Relaxed structures: HfTa4C5

In HfTa4C5, every Ta atom was replaced by Cr, Nb or W. Each began in the structure of HfTa4C5, and the atoms and the lattice relaxed within its symmetry.

HfW4C5 (R-3m), held on the lattice of HfTa4C5, relaxed in PBEsol:
{"group": "R-3m", "cell": {"a": 3.162, "c": 38.694}, "sites": [["C", "3b", 0, 0, 0.5], ["C", "6c", 0, 0, 0.1022], ["C", "6c", 0, 0, 0.2968], ["Hf", "3a", 0, 0, 0], ["W", "6c", 0, 0, 0.1976], ["W", "6c", 0, 0, 0.4014]]}
